Computed properties of Al3P2As (Imm2)

This crystal was derived from In3P2As (Imm2; itself made from InP by substitution) by replacing In by Al.

Method
PBE: plane-wave DFT (VASP), gave the structure
MACE-MPA-0: machine-learned potential, relaxed for itself
r2SCAN: meta-GGA DFT (VASP), relaxed for itself

Computing times, on virtual CPUs of a shared server
Method | k-points | One run
PBE (VASP) | 6×6×6 | 89 s on 1 CPU
r2SCAN (VASP) | 6×6×6 | 9.4 min on 1 CPU
MACE-MPA-0 | n/a | under 1 s on 1 CPU
One run is the wall time to compute the 6-atom cell from scratch, at fixed geometry with those k-points, plus any analysis of its bands, orbitals and charges, which differs between methods.

The formation energy's elemental references include orthorhombic P.

Structure
The crystal is orthorhombic (Imm2). Its primitive cell in JSON:
{"lattice_angstrom": [[-3.947, 0.0, 0.0], [0.0, 0.0, -5.5763], [1.9735, -5.9174, -2.7882]], "species": ["P", "P", "As", "Al", "Al", "Al"], "fractional": [[0.8325, 0.4181, 0.6649], [0.1675, 0.083, 0.3351], [0.5, 0.7489, 0.0], [0.3288, 0.6653, 0.6577], [0.6712, 0.3229, 0.3423], [0.0, 0.0118, 0.0]]}

Properties
Property | PBE | MACE-MPA-0 | r2SCAN
Band gap (eV) | 1.50 | n/a | 1.80
Formation energy (eV/atom) | −0.579 | −0.585 | −0.706
Volume per atom (Å³) | 21.71 | 21.50 | 21.24
Bulk modulus (GPa) | 77 | 94 | n/a

In PBE the gap is indirect; the valence edge is mainly As p and P p.

Stability
At 0 K, PBE finds no imaginary vibration at the zone centre.